Magnetic moments of RbZnFeF6 (Imma)

The starting structure is that of CsZnFeF6 (Imma), with Cs replaced by Rb.

Method
VASP relaxed the atoms and the lattice in PBE+U, with PBE PAW potentials (F, Fe_pv, Zn, Rb_sv), a 520 eV cutoff, Gaussian smearing of 0.05 eV, U = 5.3 eV on Fe d and 4×4×4 k-points along the computed cell's own vectors. r2SCAN was run once at that geometry, with no U, from the same starting spins. The spins are collinear and spin–orbit coupling is left out, so no moment has an orbital part. An atom's moment is the part within a sphere round it, so the atoms' moments needn't add up to the cell's. In a test, such moments on V to Ni lay typically 0.2 to 0.4 μB from measured ordered moments. In a test, a search of spin orders like the one below ended with antiparallel spins for three in four known antiferromagnets, and with parallel ones for seven in eight ferromagnets.

Computing times, on virtual CPUs of a shared Intel Xeon server
Method | k-points | Work | Runs | Total CPU time
PBE+U (VASP) | 4×4×4 | 1 cell of 18 atoms, relaxed | 5 | 2.3 h
r2SCAN (VASP) | 4×4×4 | 1 cell of 18 atoms, fixed geometry | 1 | 91 min
A total includes any relaxation, mostly from another method's geometry, and further runs for band edges, spin states, other properties or references, whose cells and meshes can differ.

The PBE+U formation energy is against the pure elements, each relaxed by the same method but with no U on Fe. It includes the fitted corrections of Wang et al. (2021) that the Materials Project uses: −0.462 eV for each F and −2.256 eV for each Fe. In a test on known compounds, such values lay typically 0.05 eV per atom from measured enthalpies, and over 0.18 in one case of ten. It doesn't show whether the crystal is stable against other compounds.

Results
Net spin moment of the 18-atom cell: PBE+U gives 0.00 μB, r2SCAN gives 0.00 μB
Formation energy: PBE+U gives −2.778 eV/atom
Volume: PBE+U gives 16.22 Å³ per atom

In PBE+U the state given has antiparallel spins that cancel, and a gap at the computed k-points. Its spins started with sizes of 5 μB on Fe. The crystal was first relaxed from a start with parallel spins, and one other pattern of signs was then tried at that geometry. That lay 30 meV per atom of Fe below the first state, so it was relaxed in its turn and is the one given. The first had parallel spins, with a net moment of 10.00 μB for this cell. An order that wasn't tried may lie lower. The relaxation kept the symmetry of the atoms and their starting spins. Any distortions of under 0.02 Å were then averaged out.

Structure
The crystal is orthorhombic (Imma). Its 18-atom cell in JSON:
{"lattice_angstrom": [[-3.6598, 3.7608, 5.302], [3.6598, -3.7608, 5.302], [3.6598, 3.7608, -5.302]], "species": ["F", "F", "F", "F", "F", "F", "F", "F", "F", "F", "F", "F", "Fe", "Fe", "Zn", "Zn", "Rb", "Rb"], "fractional": [[0.8081, 0.0581, 0.75], [0.4236, 0.6736, 0.75], [0.8317, 0.6864, 0.7627], [0.4237, 0.0689, 0.7373], [0.8317, 0.0689, 0.1452], [0.4237, 0.6864, 0.3548], [0.1919, 0.9419, 0.25], [0.5764, 0.3264, 0.25], [0.1683, 0.3136, 0.2373], [0.5763, 0.9311, 0.2627], [0.1683, 0.9311, 0.8548], [0.5763, 0.3136, 0.6452], [0.5, 0.0, 0.5], [0.0, 0.0, 0.0], [0.5, 0.0, 0.0], [0.5, 0.5, 0.5], [0.8566, 0.6066, 0.25], [0.1434, 0.3934, 0.75]]}

Spin moments in μB, in the same order of atoms:
PBE+U: 0.00 0.00 −0.08 0.08 −0.08 0.08 0.00 0.00 −0.08 0.08 −0.08 0.08 4.42 −4.42 0.00 0.00 0.00 0.00
r2SCAN: 0.00 0.00 −0.10 0.10 −0.10 0.10 0.00 0.00 −0.10 0.10 −0.10 0.10 4.27 −4.27 0.00 0.00 0.00 0.00